Computed properties of KNaCr2Se4 (C2/m)

The starting structure is that of NaCrSe2 (R-3m), with half of the Na replaced by K in one ordered arrangement.

How was it computed?
We optimised the atoms and lattice with plane-wave PBEsol in GPAW, keeping the symmetry. We then ran the hybrid HSEsol (VASP) and optB86b-vdW+U (VASP; U = 3.5 eV on Cr d) on the result. For comparison we relaxed it with SCAN (GPAW).

Computing times, on virtual CPUs of a shared server
Method | k-points | One run
PBEsol (GPAW) | 7×7×4 | 2.9 min on 8 CPUs
optB86b-vdW+U (VASP) | 7×7×4 | not given
SCAN (GPAW) | 7×7×4 | 11 min on 8 CPUs
HSEsol (VASP) | 4×4×2 | not given
One run is the wall time to compute the 8-atom cell from scratch, at fixed geometry with those k-points, plus any analysis of its bands, orbitals and charges, which differs between methods.

The HSEsol k-mesh misses a band edge, which was reached by a step of 0.56 eV along the PBEsol bands. The spins were started parallel.

Where are the atoms?
The crystal is monoclinic (C2/m). Its primitive cell in extended XYZ format, in Å:
8
Lattice="7.1041 -1.876 0.0427 7.1041 1.876 0.0427 -1.028 0 6.4252" pbc="T T T"
Na 7.104 0 0.043
K -0.514 0 3.213
Cr 9.827 0 4.879
Cr 3.353 0 1.631
Se 1.261 0 5.764
Se 11.919 0 0.746
Se 8.974 0 2.476
Se 4.206 0 4.034

K has 6 Se at 3.11 to 3.13 Å; Na has 6 Se at 3.03 to 3.07 Å; Cr has 6 Se at 2.52 to 2.55 Å.

What does the calculation predict?
Band gap (eV): PBEsol gives 0.81, HSEsol gives 1.47, optB86b-vdW+U gives 0.70, SCAN gives 1.24
Formation energy (eV/atom): PBEsol gives −0.782
Spin moment per atom (μB): PBEsol gives 0.75, HSEsol gives 0.75, optB86b-vdW+U gives 0.75, SCAN gives 0.75
Volume per atom (Å³): PBEsol gives 21.43, SCAN gives 22.03
Harmonic-mean hole mass (m_e): optB86b-vdW+U gives 0.50

In PBEsol the valence edge is mainly Cr d and Se p; the conduction edge is mainly Cr d.